Crystal record: TaNbI6Br2 (C2)

TaNbI6Br2 was modelled from TaCl3Br (C2/m) by replacing Cl by I, then replacing 50% of the Ta by Nb in an ordered pattern.

HSE06+D3: hybrid DFT (VASP), gave the structure
r2SCAN+D3(BJ): meta-GGA DFT (our DFT code), relaxed for itself
r2SCAN+rVV10: meta-GGA DFT (our DFT code), relaxed for itself

Computing times, on virtual CPUs of a shared AMD EPYC server
Method | k-points | One run
HSE06+D3 (VASP) | 2×2×2 | not given
r2SCAN+D3(BJ) (our DFT code) | 5×5×4 | 2.7 min on 1 CPU
r2SCAN+rVV10 (our DFT code) | 5×5×4 | 66 s on 2 CPUs
PBE0-1/3 (our DFT code) | 3×3×2 | 84 s on 2 CPUs
PBEsol+DMFT (w2dynamics) | 6×6×6 | not given
One run is the wall time to compute the 10-atom cell from scratch, at fixed geometry with those k-points, plus any analysis of its bands, orbitals and charges, which differs between methods. Semilocal runs correct the energies, forces and stresses of HSE06+D3 (VASP) for a coarse k-mesh, and a single run's time leaves them out. DMFT's k-points and times are for primitive cells, which can have fewer atoms, and one run covers its bands and all the iterations of its loop.

Spin-orbit coupling is left out of the properties listed below, though the crystal holds I. The formation energy's elemental references include the Br2 molecule and the I2 molecule. HSE06+D3 (VASP): In tests on layered crystals, this functional mostly had a layer's own lattice within 1%, but put the layers 2 to 3% too far apart. The HSE06+D3 k-mesh is coarse, which can put its gap about 0.05 eV off.

The crystal is monoclinic (C2). Its primitive cell in extended XYZ format, in Å:
10
Lattice="6.7077 -3.761 -0.1291 6.7077 3.761 -0.1291 -6.0385 0 7.2697" pbc="T T T"
I -0.935 0.013 6.126
I 8.312 0.013 0.886
I 5.289 -1.904 2.124
I 2.091 1.915 4.885
I 2.088 -1.904 4.888
I 5.286 1.915 2.126
Br 1.713 -0.026 1.086
Br 5.664 -0.026 5.925
Nb 6.708 -2.2 -0.129
Ta 6.708 2.204 -0.129

Method | Band gap (eV) | Formation energy (eV/atom) | Volume per atom (Å³) | Harmonic-mean electron mass (m_e)
HSE06+D3 | 0.94 | n/a | 36.09 | n/a
r2SCAN+D3(BJ) | 0.47 | −0.927 | 34.68 | 1.544
r2SCAN+rVV10 | 0.44 | −0.962 | 34.28 | 1.494

In HSE06+D3 the gap is nearly direct; the valence edge is mainly I p; the conduction edge is mainly Nb d and Ta d. PBE0-1/3 typically makes a semiconductor's gap 1.1 eV too wide. The hybrid PBE0-1/3 in our DFT code disagrees on the band gap, giving 2.09 eV. Dynamical mean-field theory (PBEsol+DMFT in w2dynamics; U = 3.1 eV and J = 0.48 eV on Nb d; a static U of 3 eV on Br p and 3 eV on I p) describes the paramagnet at 600 K. Such results depend on U and J, and a gap is typically 0.6 eV off. The paramagnet is an insulator, whose states are 29% Nb d just below the gap and 54% just above. It has a gap of about 0.4 eV and no large unscreened d moment.

At 0 K, rVV10 in our DFT code finds no imaginary vibration at the zone centre. Its HSE06+D3 energy of mixing from TaI3Br and NbI3Br in the C2/m structure is −3 meV/atom.